Relaxed structures from a DFT study of interstitial F in BP (F-43m)

They can include metastable forms, forms that only their symmetry keeps from distorting, and reference structures, such as a clean host or a free molecule. Many lattices were held, and may come from another functional.

A supercell with the defect (32 B, 1 F and 32 P atoms, charge +1), relaxed in r2SCAN:
65
Lattice="0 9.0641 0 -9.0641 0 0 0 0 9.0641" pbc="T T T"
B -2.234 2.286 0.026
B -9.061 4.541 -0.001
B -4.527 4.568 0.011
B -4.399 0.08 0.137
B -6.786 2.337 0.052
P -7.915 1.125 1.121
P -1.111 3.415 1.147
P -7.927 5.678 1.126
P -3.397 5.689 1.14
P -1.134 7.937 1.131
P -5.662 7.972 1.126
P -3.299 1.17 1.239
P -5.638 3.449 1.179
B -6.799 0.007 2.268
B -9.054 2.257 2.264
B -4.511 2.288 2.304
B -6.807 4.538 2.266
B -2.267 4.541 2.27
B -4.542 6.813 2.258
B -0.01 6.796 2.252
B -2.225 9.059 2.312
P -5.667 1.14 3.4
P -1.122 1.128 3.415
P -7.93 3.392 3.396
P -3.391 3.416 3.427
P -5.67 5.643 3.368
P -1.14 5.667 3.397
P -7.945 7.922 3.374
P -3.407 7.936 3.403
B -6.792 2.263 4.537
B -2.272 2.258 4.546
B -4.539 4.542 4.541
B -0.018 4.51 4.52
B -6.836 6.723 4.451
B -2.287 6.796 4.527
B -0.02 9.045 4.518
B -4.561 9.061 4.532
P -5.714 7.822 5.536
P -7.975 1.138 5.627
P -7.959 5.634 5.642
P -3.414 1.124 5.684
P -5.673 3.411 5.676
P -1.141 3.392 5.672
P -3.413 5.678 5.676
P -1.164 7.921 5.656
B -7.082 8.767 6.522
B -2.269 0.006 6.802
B -4.489 2.332 6.81
B 0 2.263 6.81
B -6.806 4.542 6.795
B -2.275 4.535 6.795
B -0.091 6.717 6.764
B -4.565 6.821 6.796
F -6.095 0.178 7.546
P -1.137 1.14 7.935
P -7.924 3.412 7.93
P -1.172 5.639 7.932
P -5.675 5.678 7.927
P -8.072 7.814 7.885
P -3.41 7.972 7.94
P -3.363 3.445 7.964
P -5.351 1.466 8.248
B -6.808 6.82 9.036
B -0.004 9.06 9.039
B -2.279 6.813 9.06

A supercell with the defect (108 B, 1 F and 108 P atoms, charge +1), relaxed in r2SCAN:
217
Lattice="0 13.5962 0 -13.5962 0 0 0 0 13.5962" pbc="T T T"
B -4.528 0.003 0.005
B -6.755 2.293 0.029
B -2.266 2.267 0.001
B -13.594 4.53 0
B -4.516 4.546 0.006
B -9.039 4.571 0.018
B -11.329 6.803 0.002
B -6.789 6.814 0.003
B -2.263 6.802 0
B -4.535 9.071 -0.001
B -6.811 11.345 0
B -8.949 0.07 0.134
B -11.33 2.324 0.056
P -12.454 1.124 1.135
P -3.395 1.135 1.138
P -1.131 3.398 1.133
P -12.461 5.668 1.133
P -3.389 5.673 1.139
P -10.197 7.937 1.134
P -5.662 7.942 1.138
P -1.131 7.932 1.133
P -12.461 10.206 1.127
P -7.936 10.205 1.131
P -3.4 10.197 1.133
P -10.194 12.497 1.135
P -5.66 12.467 1.139
P -1.135 12.461 1.13
P -7.83 1.169 1.236
P -10.158 3.449 1.186
P -5.634 3.42 1.154
P -7.915 5.692 1.151
B -11.326 0.007 2.277
B -6.744 0.001 2.32
B -2.265 0 2.265
B -13.593 2.264 2.261
B -9.035 2.285 2.309
B -4.515 2.272 2.281
B -6.787 4.545 2.279
B -2.259 4.534 2.269
B -11.332 4.553 2.288
B -9.061 6.812 2.274
B -4.528 6.804 2.269
B 0.001 6.798 2.265
B -11.33 9.07 2.262
B -6.799 9.073 2.266
B -2.266 9.064 2.263
B -9.063 11.343 2.261
B -4.532 11.329 2.265
B 0.001 11.333 2.262
P -10.191 1.139 3.411
P -5.635 1.14 3.432
P -1.132 1.131 3.398
P -12.461 3.397 3.402
P -7.914 3.418 3.43
P -3.388 3.404 3.409
P -10.189 5.674 3.408
P -5.657 5.674 3.409
P -1.13 5.665 3.401
P -12.463 7.93 3.393
P -7.928 7.94 3.404
P -3.398 7.933 3.4
P -10.198 10.203 3.395
P -5.666 10.199 3.4
P -1.135 10.195 3.393
P -12.465 12.463 3.4
P -7.925 12.467 3.408
P -3.401 12.462 3.398
B -9.061 0.001 4.538
B -4.52 -0.001 4.547
B -11.329 2.268 4.537
B -2.261 2.265 4.537
B -9.06 4.542 4.547
B -4.528 4.534 4.539
B 0.001 4.529 4.532
B -11.332 6.793 4.526
B -6.797 6.803 4.537
B -2.267 6.796 4.531
B -9.065 9.068 4.53
B -4.534 9.064 4.531
B -0.005 9.058 4.521
B -11.333 11.328 4.528
B -6.798 11.329 4.535
B -2.272 11.326 4.523
B -0.003 13.594 4.53
B -6.787 2.27 4.55
P -10.198 7.915 5.649
P -12.47 10.184 5.649
P -12.467 1.13 5.664
P -7.93 1.134 5.673
P -3.399 1.132 5.671
P -10.196 3.4 5.671
P -5.66 3.403 5.679
P -1.13 3.397 5.669
P -12.463 5.658 5.664
P -7.928 5.67 5.676
P -3.397 5.665 5.669
P -5.665 7.933 5.668
P -1.136 7.926 5.661
P -7.931 10.196 5.665
P -3.405 10.195 5.662
P -10.2 12.459 5.662
P -5.668 12.463 5.669
P -1.146 12.457 5.652
B -6.803 -0.001 6.804
B -9.066 2.265 6.803
B -4.533 2.265 6.808
B 0.001 2.26 6.801
B -11.329 4.529 6.802
B -6.798 4.532 6.807
B -2.266 4.527 6.799
B -9.064 6.798 6.801
B -4.534 6.796 6.799
B -0.006 6.786 6.791
B -11.34 9.028 6.762
B -6.801 9.064 6.799
B -2.275 9.056 6.791
B -9.07 11.323 6.793
B -4.54 11.327 6.796
B -0.02 11.313 6.772
B -11.338 13.588 6.791
B -2.279 13.589 6.788
P -10.205 1.126 7.927
P -5.674 1.131 7.941
P -1.156 1.124 7.909
P -12.46 3.395 7.938
P -7.936 3.397 7.939
P -3.399 3.397 7.935
P -10.198 5.662 7.936
P -5.665 5.664 7.936
P -1.136 5.657 7.93
P -12.471 7.913 7.918
P -7.931 7.93 7.933
P -3.405 7.927 7.93
P -10.205 10.139 7.875
P -5.672 10.197 7.932
P -1.147 10.185 7.921
P -12.487 12.436 7.892
P -7.94 12.461 7.936
P -3.413 12.459 7.926
B -0.022 9.035 9.046
B -11.376 11.221 8.956
B -0.048 13.566 9.016
B -4.538 -0.001 9.066
B -11.323 2.251 9.073
B -6.813 2.264 9.078
B -2.267 2.26 9.064
B -9.062 4.531 9.073
B -4.533 4.529 9.065
B 0.001 4.528 9.067
B -11.333 6.794 9.062
B -6.797 6.8 9.064
B -2.274 6.787 9.06
B -9.07 9.059 9.058
B -4.541 9.061 9.062
B -6.805 11.333 9.067
B -2.288 11.317 9.051
B -9.101 13.584 9.068
P -10.259 12.313 10.042
P -12.532 1.119 10.131
P -7.949 1.13 10.23
P -3.404 1.131 10.197
P -10.196 3.405 10.223
P -5.663 3.4 10.202
P -1.133 3.396 10.199
P -12.466 5.666 10.198
P -7.926 5.672 10.202
P -3.403 5.661 10.199
P -10.2 7.927 10.194
P -5.669 7.933 10.199
P -1.148 7.915 10.193
P -12.491 10.154 10.171
P -7.94 10.202 10.198
P -3.413 10.19 10.195
P -1.165 12.443 10.181
P -5.671 12.465 10.201
B -11.612 13.293 11.033
B -6.796 0.01 11.341
B -4.529 2.27 11.334
B -0.002 2.252 11.334
B -11.327 4.543 11.337
B -2.265 4.531 11.331
B -6.756 4.573 11.331
B -9.061 6.804 11.332
B -4.527 6.806 11.331
B -0.004 6.795 11.329
B -2.288 9.045 11.324
B -11.339 9.056 11.322
B -6.804 9.07 11.33
B -9.101 11.338 11.318
B -4.539 11.331 11.33
B -0.068 11.262 11.299
B -2.274 13.59 11.325
B -8.98 2.374 11.38
F -10.483 0.292 11.824
P -12.565 12.374 12.433
P -5.657 1.141 12.473
P -1.143 1.129 12.46
P -12.456 3.404 12.459
P -3.396 3.402 12.467
P -7.849 3.481 12.498
P -10.192 5.676 12.47
P -5.643 5.689 12.471
P -1.133 5.664 12.463
P -12.467 7.928 12.461
P -7.932 7.938 12.465
P -3.406 7.929 12.463
P -10.207 10.195 12.455
P -5.674 10.206 12.464
P -1.168 10.162 12.456
P -7.945 12.499 12.468
P -3.404 12.461 12.464
P -9.879 1.476 12.803
B -9.068 9.071 13.594
B -0.001 9.065 13.591
B -11.329 11.345 13.572
B -2.27 11.326 13.591
B -0.005 13.593 13.577

A supercell with the defect (32 B, 1 F and 32 P atoms, charge +1), relaxed in HSE06 with r2SCAN's correction to the forces for the k-mesh:
65
Lattice="0 9.0329 0 -9.0329 0 0 0 0 9.0329" pbc="T T T"
B -2.221 2.273 0.019
B -4.506 4.55 0.009
B -4.377 0.072 0.122
B -6.741 2.35 0.063
P -7.877 1.12 1.11
P -1.104 3.398 1.139
P -7.896 5.654 1.122
P -3.381 5.665 1.135
P -5.64 7.939 1.117
P -1.123 7.906 1.124
P -3.287 1.162 1.229
P -5.616 3.448 1.188
B -9.015 2.247 2.246
B -4.522 6.789 2.244
B -0.002 6.772 2.241
B -6.767 0.006 2.254
B -4.49 2.281 2.291
B -6.778 4.532 2.265
B -2.252 4.523 2.257
B -2.213 9.026 2.296
P -5.642 1.133 3.386
P -1.115 1.121 3.395
P -7.899 3.377 3.382
P -3.374 3.402 3.413
P -5.648 5.631 3.365
P -1.132 5.644 3.383
P -7.912 7.893 3.363
P -3.392 7.905 3.386
B -6.802 6.715 4.448
B -2.253 2.25 4.523
B -6.765 2.252 4.515
B -4.518 4.526 4.521
B -0.01 4.493 4.498
B -2.275 6.769 4.504
B -4.533 9.031 4.51
B -0.018 9.012 4.492
P -5.679 7.811 5.537
P -7.953 1.127 5.597
P -7.927 5.611 5.621
P -1.157 7.886 5.63
P -3.392 1.116 5.655
P -5.652 3.394 5.651
P -1.131 3.376 5.652
P -3.399 5.654 5.655
B -7.055 8.739 6.503
B -0.096 6.679 6.731
B -2.252 0.004 6.771
B -9.023 2.253 6.783
B -4.47 2.312 6.769
B -6.775 4.525 6.767
B -2.267 4.511 6.767
B -4.538 6.797 6.774
F -6.195 0.229 7.599
P -8.054 7.764 7.848
P -1.127 1.13 7.904
P -7.887 3.396 7.903
P -3.354 3.42 7.936
P -1.171 5.608 7.905
P -5.651 5.653 7.899
P -3.39 7.938 7.91
P -5.319 1.459 8.217
B -9.023 4.522 9.028
B -6.782 6.791 8.999
B -2.263 6.787 9.025
B -9.026 9.024 8.999

A supercell with the defect (32 B, 1 F and 32 P atoms, charge +1), relaxed in PBEsol with r2SCAN's correction to the forces for the k-mesh:
65
Lattice="0 9.0421 0 -9.0421 0 0 0 0 9.0421" pbc="T T T"
B -6.786 2.32 0.042
B -2.226 2.282 0.023
B -4.513 4.558 0.006
B -4.386 0.077 0.14
P -7.903 1.117 1.124
P -1.107 3.406 1.145
P -7.905 5.663 1.121
P -3.388 5.673 1.138
P -1.132 7.913 1.128
P -5.648 7.95 1.125
P -3.285 1.166 1.24
P -5.619 3.428 1.167
B -6.789 4.518 2.25
B -4.528 6.797 2.25
B -0.008 6.778 2.243
B -6.781 0.006 2.262
B -9.032 2.251 2.259
B -4.497 2.279 2.295
B -2.26 4.529 2.262
B -2.213 9.034 2.308
P -5.653 1.134 3.392
P -1.116 1.123 3.412
P -7.91 3.38 3.388
P -3.382 3.404 3.418
P -5.651 5.617 3.35
P -1.137 5.651 3.389
P -7.927 7.899 3.366
P -3.398 7.915 3.397
B -6.822 6.691 4.424
B -2.267 2.249 4.534
B -6.77 2.26 4.523
B -4.523 4.532 4.527
B -0.016 4.498 4.506
B -2.276 6.78 4.514
B -4.549 9.037 4.52
B -0.01 9.023 4.511
P -5.7 7.781 5.504
P -7.947 1.139 5.619
P -7.94 5.618 5.629
P -1.158 7.902 5.644
P -3.409 1.119 5.673
P -5.658 3.404 5.662
P -1.139 3.38 5.658
P -3.401 5.662 5.662
B -7.05 8.746 6.505
B -0.081 6.708 6.746
B -2.261 0.007 6.785
B -9.041 2.259 6.791
B -4.471 2.337 6.792
B -6.788 4.532 6.776
B -2.261 4.527 6.774
B -4.55 6.803 6.773
F -5.992 0.142 7.462
P -1.135 1.135 7.916
P -7.911 3.403 7.908
P -3.348 3.44 7.946
P -1.166 5.628 7.914
P -5.661 5.663 7.907
P -8.044 7.804 7.875
P -3.404 7.95 7.92
P -5.335 1.474 8.241
B -9.036 4.534 9.039
B -6.784 6.807 9.014
B -2.272 6.798 9.033
B -0.004 9.04 9.019
